Computed properties of SnGe3Se4 (Cc)

This crystal was built from SnGe3Se4 (Pm; itself made from GeSe by substitution) by rearranging the Ge and Sn atoms into a pattern of space group Cc.

VASP relaxed the cell in rev-vdW-DF2, with PBE PAW potentials (Ge_d, Se, Sn_d), a 500 eV cutoff, Gaussian smearing of 0.02 eV. That geometry also served for the hybrid HSE06 (VASP) and r2SCAN+rVV10 (VASP).

Computing times, on virtual CPUs of a shared server
Method | k-points | One run
rev-vdW-DF2 (VASP) | 5×5×5 | 4.4 min on 16 CPUs
r2SCAN+rVV10 (VASP) | 5×5×5 | 5.8 min on 16 CPUs
HSE06 (VASP) | 3×3×3 | 9.5 min on 12 CPUs
One run is the wall time to compute the 16-atom cell from scratch, at fixed geometry with those k-points, plus any analysis of its bands, orbitals and charges, which differs between methods.

The HSE06 k-mesh misses a band edge, which was reached by a step of 0.14 eV along the rev-vdW-DF2 bands. In rev-vdW-DF2, the valence edge lies off the points of symmetry and was only roughly located, which at times puts the hole mass 10% or more off.

The crystal is monoclinic, Cc (No. 9), with a = 7.916 Å, b = 22.273 Å, c = 5.954 Å, β = 131.7°. Its sites are Ge 4a (0.068, 0.0624, 0.380), 4a (0.067, 0.5627, 0.382), 4a (0.440, 0.3127, 0.128); Sn 4a (0.423, 0.1795, 0.593); Se 4a (0.126, 0.5509, 0.002), 4a (0.125, 0.0517, 0.994), 4a (0.379, 0.1986, 0.018), 4a (0.392, 0.6956, 0.016). Sn has 3 Se at 2.80 to 2.81 Å; Ge has 3 Se at 2.59 to 2.63 Å.

Band gap (eV): rev-vdW-DF2 gives 0.67, HSE06 gives 1.15, r2SCAN+rVV10 gives 0.84
Formation energy (eV/atom): rev-vdW-DF2 gives −0.301
Volume per atom (Å³): rev-vdW-DF2 gives 24.51
Harmonic-mean electron mass (m_e): rev-vdW-DF2 gives 0.225, r2SCAN+rVV10 gives 0.224
Harmonic-mean hole mass (m_e): rev-vdW-DF2 gives 0.46, r2SCAN+rVV10 gives 0.49

In rev-vdW-DF2 the gap is indirect; the valence edge is mainly Se p; the conduction edge is mainly Ge p and Sn p.